Relaxed structures: BaWO4

In BaWO4, one Ba atom in 8 was replaced by Na, Ca or Sc. All runs used one cell of 48 atoms, in which the atoms and the lattice relaxed.

BaWO4 (I41/a), relaxed in r2SCAN+rVV10:
{"group": "I4_1/a", "origin": 2, "cell": {"a": 5.615, "c": 12.571}, "sites": [["Ba", "4b", 0, 0.25, 0.625], ["O", "16f", 0.128, 0.02, 0.2044], ["W", "4a", 0, 0.25, 0.125]]}

Na substituting for Ba in BaWO4 (I41/a), 1 in 8, spin-polarized, relaxed in r2SCAN:
{"group": "P-4", "cell": {"a": 7.966, "c": 12.534}, "sites": [["Ba", "1c", 0.5, 0.5, 0], ["Ba", "2g", 0, 0.5, 0.5002], ["Ba", "4h", 0.2439, 0.2463, 0.7537], ["Na", "1a", 0, 0, 0], ["O", "4h", 0.0445, 0.679, 0.0796], ["O", "4h", 0.0516, 0.1784, 0.5793], ["O", "4h", 0.0722, 0.2993, 0.3275], ["O", "4h", 0.0747, 0.8045, 0.836], ["O", "4h", 0.1806, 0.4563, 0.9194], ["O", "4h", 0.1955, 0.5739, 0.6758], ["O", "4h", 0.2984, 0.4334, 0.1687], ["O", "4h", 0.3225, 0.5549, 0.4206], ["W", "1b", 0, 0, 0.5], ["W", "1d", 0.5, 0.5, 0.5], ["W", "2g", 0, 0.5, 0.9997], ["W", "4h", 0.2481, 0.2506, 0.2451]]}

Na substituting for Ba in BaWO4 (I41/a), 1 in 8, spin-polarized, relaxed in PBEsol:
{"group": "P-4", "cell": {"a": 7.915, "c": 12.411}, "sites": [["Ba", "1c", 0.5, 0.5, 0], ["Ba", "2g", 0, 0.5, 0.5001], ["Ba", "4h", 0.2443, 0.2462, 0.7538], ["Na", "1a", 0, 0, 0], ["O", "4h", 0.0432, 0.6804, 0.0808], ["O", "4h", 0.0504, 0.1805, 0.5802], ["O", "4h", 0.0705, 0.2979, 0.3288], ["O", "4h", 0.0724, 0.8018, 0.836], ["O", "4h", 0.1827, 0.4572, 0.9186], ["O", "4h", 0.1977, 0.5711, 0.674], ["O", "4h", 0.2978, 0.4353, 0.1682], ["O", "4h", 0.3203, 0.5533, 0.4197], ["W", "1b", 0, 0, 0.5], ["W", "1d", 0.5, 0.5, 0.5], ["W", "2g", 0, 0.5, 0.9997], ["W", "4h", 0.2489, 0.2506, 0.2457]]}

Na substituting for Ba in BaWO4 (I41/a), 1 in 8, spin-polarized, relaxed in r2SCAN+rVV10:
{"group": "P-4", "cell": {"a": 7.921, "c": 12.408}, "sites": [["Ba", "1c", 0.5, 0.5, 0], ["Ba", "2g", 0, 0.5, 0.5002], ["Ba", "4h", 0.2437, 0.247, 0.7538], ["Na", "1a", 0, 0, 0], ["O", "4h", 0.0414, 0.6813, 0.0804], ["O", "4h", 0.0502, 0.1798, 0.5801], ["O", "4h", 0.071, 0.2971, 0.328], ["O", "4h", 0.0727, 0.8044, 0.8382], ["O", "4h", 0.1819, 0.4596, 0.9186], ["O", "4h", 0.1963, 0.5736, 0.676], ["O", "4h", 0.2957, 0.4351, 0.1674], ["O", "4h", 0.3213, 0.5543, 0.4197], ["W", "1b", 0, 0, 0.5], ["W", "1d", 0.5, 0.5, 0.5], ["W", "2g", 0, 0.5, 0], ["W", "4h", 0.2472, 0.2499, 0.2439]]}

Ca substituting for Ba in BaWO4 (I41/a), 1 in 8, relaxed in r2SCAN:
{"group": "P-4", "cell": {"a": 7.928, "c": 12.488}, "sites": [["Ba", "1c", 0.5, 0.5, 0], ["Ba", "2g", 0, 0.5, 0.5005], ["Ba", "4h", 0.2469, 0.2504, 0.7538], ["Ca", "1a", 0, 0, 0], ["O", "4h", 0.0431, 0.6864, 0.0755], ["O", "4h", 0.0542, 0.1789, 0.5793], ["O", "4h", 0.0679, 0.8156, 0.8427], ["O", "4h", 0.0703, 0.2971, 0.3244], ["O", "4h", 0.1799, 0.4601, 0.9179], ["O", "4h", 0.1892, 0.5799, 0.6812], ["O", "4h", 0.2932, 0.4309, 0.1651], ["O", "4h", 0.3223, 0.5575, 0.4206], ["W", "1b", 0, 0, 0.5], ["W", "1d", 0.5, 0.5, 0.5], ["W", "2g", 0, 0.5, 0.9994], ["W", "4h", 0.2425, 0.2449, 0.2391]]}

Ca substituting for Ba in BaWO4 (I41/a), 1 in 8, relaxed in PBEsol:
{"group": "P-4", "cell": {"a": 7.876, "c": 12.362}, "sites": [["Ba", "1c", 0.5, 0.5, 0], ["Ba", "2g", 0, 0.5, 0.5005], ["Ba", "4h", 0.2468, 0.2503, 0.7538], ["Ca", "1a", 0, 0, 0], ["O", "4h", 0.0416, 0.6884, 0.0768], ["O", "4h", 0.0531, 0.181, 0.5802], ["O", "4h", 0.0655, 0.8145, 0.8435], ["O", "4h", 0.0687, 0.2961, 0.3253], ["O", "4h", 0.1817, 0.4616, 0.9171], ["O", "4h", 0.1908, 0.5779, 0.6803], ["O", "4h", 0.2919, 0.4334, 0.164], ["O", "4h", 0.3202, 0.5565, 0.4198], ["W", "1b", 0, 0, 0.5], ["W", "1d", 0.5, 0.5, 0.5], ["W", "2g", 0, 0.5, 0.9998], ["W", "4h", 0.2426, 0.2451, 0.2388]]}

Ca substituting for Ba in BaWO4 (I41/a), 1 in 8, relaxed in r2SCAN+rVV10:
{"group": "P-4", "cell": {"a": 7.886, "c": 12.379}, "sites": [["Ba", "1c", 0.5, 0.5, 0], ["Ba", "2g", 0, 0.5, 0.5005], ["Ba", "4h", 0.247, 0.2504, 0.7538], ["Ca", "1a", 0, 0, 0], ["O", "4h", 0.0411, 0.6883, 0.0761], ["O", "4h", 0.0529, 0.1801, 0.5801], ["O", "4h", 0.066, 0.8147, 0.8432], ["O", "4h", 0.0695, 0.2957, 0.3253], ["O", "4h", 0.1809, 0.4626, 0.9171], ["O", "4h", 0.1909, 0.5787, 0.6806], ["O", "4h", 0.2909, 0.4322, 0.164], ["O", "4h", 0.3211, 0.5562, 0.4199], ["W", "1b", 0, 0, 0.5], ["W", "1d", 0.5, 0.5, 0.5], ["W", "2g", 0, 0.5, 0.9997], ["W", "4h", 0.2424, 0.2447, 0.2388]]}

Sc substituting for Ba in BaWO4 (I41/a), 1 in 8, spin-polarized, relaxed in r2SCAN:
48
Lattice="-7.9547 -0.0341 0.097 -0.0074 -0.1539 -7.8729 -0.0537 -12.3603 -0.2354" pbc="T T T"
O -6.36 -6.578 -7.565
O -3.631 -9.968 -7.486
O -2.669 -0.916 -7.265
W -1.046 -4.588 -7.196
Ba -1.095 -10.98 -7.12
O -7.231 -3.983 -7.131
W -5.045 -10.958 -7.043
Sc -5.39 -4.755 -6.755
O -6.472 -10.008 -6.566
O -3.71 -6.434 -6.546
O -2.328 -3.476 -6.495
O -7.252 -0.711 -6.263
O -1.819 -8.56 -5.751
O -0.825 -5.68 -5.756
O -4.569 -11.918 -5.615
O -5.496 -2.842 -5.344
Ba -7.174 -7.775 -5.192
W -3.173 -7.535 -5.213
W -6.845 -1.73 -4.867
O -4.523 -8.607 -4.775
O -5.539 -5.545 -4.754
Ba -3.024 -1.667 -4.668
O -1.536 -11.835 -4.501
O -0.401 -2.492 -4.493
O -2.73 -6.707 -3.7
O -7.55 -9.91 -3.528
O -6.339 -0.717 -3.494
O -3.577 -3.88 -3.273
W -5.086 -4.796 -3.157
Ba -1.019 -4.696 -3.198
W -0.989 -10.856 -3.115
Ba -4.962 -10.814 -3.086
O -6.408 -3.722 -2.657
O -2.373 -9.867 -2.581
O -7.392 -6.777 -2.627
O -4.878 -5.995 -1.877
O -3.566 -1.269 -1.922
O -0.508 -11.868 -1.737
O -5.539 -8.675 -1.45
Ba -2.929 -7.639 -1.073
W -6.824 -7.502 -1.091
O -1.348 -2.837 -1.038
Ba -6.747 -1.696 -0.917
O -1.335 -5.596 -0.668
O -5.455 -11.784 -0.596
O -0.236 -8.439 -0.607
W -2.964 -2.143 -0.489
O -4.465 -3.218 -0.154

Sc substituting for Ba in BaWO4 (I41/a), 1 in 8, spin-polarized, relaxed in r2SCAN+rVV10:
48
Lattice="-7.9009 -0.0341 0.0852 -0.0187 -0.1515 -7.8396 -0.0542 -12.2178 -0.2334" pbc="T T T"
O -3.601 -9.861 -7.459
O -6.333 -6.514 -7.498
O -2.686 -0.877 -7.255
Ba -1.087 -10.838 -7.084
W -1.066 -4.56 -7.144
O -7.203 -3.941 -7.055
W -5.021 -10.843 -7.025
Sc -5.333 -4.697 -6.727
O -3.675 -6.324 -6.553
O -6.44 -9.885 -6.548
O -2.387 -3.448 -6.514
O -7.195 -0.702 -6.258
O -1.803 -8.461 -5.703
O -0.901 -5.653 -5.688
O -4.558 -11.804 -5.595
O -5.423 -2.827 -5.342
Ba -7.124 -7.685 -5.158
W -3.148 -7.411 -5.196
W -6.796 -1.734 -4.871
O -4.493 -8.498 -4.791
O -5.463 -5.506 -4.722
Ba -2.995 -1.655 -4.669
O -1.519 -11.705 -4.496
O -0.415 -2.498 -4.522
O -2.768 -6.599 -3.654
O -7.471 -9.802 -3.507
O -6.325 -0.721 -3.488
Ba -1.014 -4.649 -3.172
O -3.55 -3.803 -3.208
Ba -4.906 -10.707 -3.084
W -0.981 -10.733 -3.103
W -5.044 -4.745 -3.123
O -6.382 -3.664 -2.684
O -2.362 -9.729 -2.596
O -7.315 -6.693 -2.627
O -3.527 -1.169 -1.964
O -4.858 -5.903 -1.799
O -0.538 -11.75 -1.716
O -5.491 -8.589 -1.432
Ba -2.907 -7.554 -1.068
W -6.779 -7.418 -1.077
O -1.372 -2.804 -1.067
Ba -6.746 -1.684 -0.924
O -1.247 -5.573 -0.668
O -5.425 -11.667 -0.614
O -0.247 -8.373 -0.617
W -2.969 -2.077 -0.538
O -4.47 -3.134 -0.219
